Relaxed structures: La2CuO4

In La2CuO4, one Cu atom in 4 was replaced by In, Te or Bi. All runs used one cell of 28 atoms, in which the atoms and the lattice relaxed.

In substituting for Cu in La2CuO4 (Cmce), 1 in 4, relaxed in r2SCAN:
28
Lattice="2.7261 -6.4544 0.0009 5.4926 0.0165 5.7101 -5.4832 -0.014 5.7009" pbc="T T T"
Cu 0 0 0
O 3.938 -6.082 1.493
O 2.56 -2.218 2.379
La -0.055 -1.717 2.699
La 2.516 -4.56 2.919
Cu -2.742 -0.007 2.85
In 2.746 0.008 2.855
O 0.06 -3.964 3.241
O -1.32 -0.112 4.182
O -4.014 -0.185 4.322
O 1.405 -0.274 4.42
O 2.892 -3.966 5.165
O -2.62 -4.008 5.259
La -0.088 -4.682 5.566
La 5.337 -4.651 5.702
La -2.602 -1.801 5.71
Cu 0.005 0.001 5.705
La 2.824 -1.77 5.845
O -0.157 -2.486 6.247
O 5.356 -2.444 6.153
O 1.331 -6.178 6.991
O 6.749 -6.267 7.09
O 4.056 -6.34 7.23
O 2.676 -2.488 8.171
La 0.219 -1.892 8.493
La 2.791 -4.735 8.712
O 0.176 -4.234 9.033
O -1.203 -0.37 9.919

In substituting for Cu in La2CuO4 (Cmce), 1 in 4, relaxed in PBEsol:
28
Lattice="2.7146 -6.4088 -0.001 5.4697 0.0182 5.6792 -5.461 -0.0125 5.6706" pbc="T T T"
Cu 0 0 0
O 3.894 -6.004 1.5
O 2.478 -2.204 2.337
La -0.049 -1.697 2.673
Cu -2.731 -0.006 2.835
In 2.735 0.009 2.84
La 2.466 -4.52 2.894
O 0.065 -3.933 3.226
O -1.302 -0.105 4.15
O -3.984 -0.191 4.313
O 1.414 -0.281 4.422
O 2.916 -3.936 5.114
O -2.553 -3.981 5.219
La -0.113 -4.647 5.53
La 5.275 -4.618 5.668
La -2.551 -1.785 5.681
Cu 0.004 0.003 5.675
La 2.836 -1.756 5.819
O 5.276 -2.422 6.13
O -0.193 -2.467 6.234
O 1.31 -6.122 6.927
O 6.707 -6.212 7.036
O 4.025 -6.298 7.199
O 2.659 -2.47 8.123
La 0.257 -1.883 8.455
La 2.772 -4.706 8.676
O 0.245 -4.199 9.012
O -1.171 -0.399 9.849

Te substituting for Cu in La2CuO4 (Cmce), 1 in 4, relaxed in r2SCAN:
28
Lattice="2.704 -6.4438 0.0314 5.6543 0.0808 5.7702 -5.5973 -0.1152 5.7155" pbc="T T T"
O 3.886 -6.262 1.619
O 2.705 -1.98 2.372
La -0.277 -1.733 2.757
La 2.34 -4.51 2.92
Te 2.647 -0.069 2.987
O 0.095 -3.964 3.365
O 4.248 -0.462 4.247
O 1.356 -6.458 4.301
O -4.178 -0.232 4.341
O 1.388 -0.932 4.385
O 3.098 -3.995 5.077
O -2.59 -4.06 5.381
La -0.247 -4.75 5.633
Cu 2.767 -6.358 5.707
La 5.443 -4.561 5.688
La -2.594 -1.816 5.678
Cu 5.597 -0.003 5.759
La 2.949 -1.815 5.958
O -0.277 -2.589 6.35
O 5.382 -2.43 6.323
O 6.828 -6.111 7.132
O 4.021 -6.253 7.22
O 1.114 -6.285 7.253
O 2.947 -2.428 8.293
La 0.262 -1.79 8.492
Cu 5.48 -6.285 8.628
La 2.777 -4.68 8.851
O 0.621 -3.875 9.298

Te substituting for Cu in La2CuO4 (Cmce), 1 in 4, relaxed in PBEsol:
28
Lattice="2.7079 -6.3894 0.0299 5.6253 0.0658 5.7445 -5.553 -0.0912 5.6748" pbc="T T T"
O 3.855 -6.12 1.624
O 2.585 -1.986 2.337
La -0.25 -1.698 2.732
La 2.326 -4.459 2.908
Te 2.648 -0.059 2.972
O 0.08 -3.915 3.35
O 4.271 -0.493 4.22
O 1.381 -6.385 4.257
O -4.123 -0.23 4.324
O 1.377 -0.893 4.405
O 3.12 -3.96 5.044
O -2.549 -4.016 5.316
La -0.239 -4.706 5.601
La -2.532 -1.79 5.642
Cu 2.767 -6.296 5.684
La 5.422 -4.541 5.663
Cu 5.582 -0.028 5.74
La 2.967 -1.798 5.927
O -0.292 -2.562 6.341
O 5.354 -2.418 6.288
O 6.809 -6.075 7.085
O 1.162 -6.232 7.155
O 4.03 -6.194 7.192
O 2.935 -2.402 8.245
La 0.326 -1.783 8.452
Cu 5.486 -6.233 8.584
La 2.81 -4.646 8.804
O 0.639 -3.886 9.224

Bi substituting for Cu in La2CuO4 (Cmce), 1 in 4, relaxed in r2SCAN:
28
Lattice="2.8449 -6.4856 0.0187 5.7315 -0.0013 5.843 -5.6778 -0.01 5.7889" pbc="T T T"
Cu 0 0 0
O 3.952 -5.977 1.555
O 2.389 -2.251 2.206
La -0.065 -1.715 2.681
La 2.454 -4.539 2.909
Cu -2.839 -0.005 2.894
Bi 2.866 -0.001 2.921
O 0.087 -3.943 3.346
O -1.308 -0.137 4.136
O -4.049 -0.231 4.456
O 1.513 -0.387 4.698
O 3.125 -3.953 5.082
O -2.446 -3.982 5.26
La -0.124 -4.673 5.64
La -2.49 -1.798 5.765
Cu 0.027 -0.006 5.816
La 5.389 -4.699 5.885
La 3.023 -1.823 6.011
O 5.345 -2.515 6.391
O -0.226 -2.544 6.569
O 1.386 -6.11 6.953
O 6.947 -6.266 7.195
O 4.206 -6.36 7.514
O 2.811 -2.554 8.304
La 0.445 -1.958 8.742
La 2.963 -4.782 8.97
O 0.509 -4.246 9.444
O -1.053 -0.52 10.096

Bi substituting for Cu in La2CuO4 (Cmce), 1 in 4, relaxed in PBEsol:
28
Lattice="2.8339 -6.4274 0.0127 5.7004 0 5.7985 -5.658 -0.0056 5.7556" pbc="T T T"
Cu 0 0 0
O 3.926 -5.91 1.536
O 2.353 -2.235 2.178
La -0.061 -1.691 2.669
La 2.429 -4.497 2.895
Cu -2.829 -0.003 2.878
Bi 2.85 0 2.899
O 0.099 -3.901 3.332
O -1.307 -0.13 4.124
O -4.041 -0.226 4.425
O 1.494 -0.398 4.663
O 3.144 -3.919 5.039
O -2.426 -3.943 5.21
La -0.148 -4.631 5.598
La -2.479 -1.776 5.732
La 5.356 -4.657 5.835
Cu 0.021 -0.003 5.777
La 3.024 -1.802 5.969
O 5.302 -2.49 6.357
O -0.268 -2.514 6.528
O 1.382 -6.035 6.904
O 6.917 -6.207 7.141
O 4.184 -6.303 7.442
O 2.777 -2.532 8.235
La 0.448 -1.935 8.672
La 2.937 -4.742 8.897
O 0.523 -4.198 9.388
O -1.049 -0.523 10.031
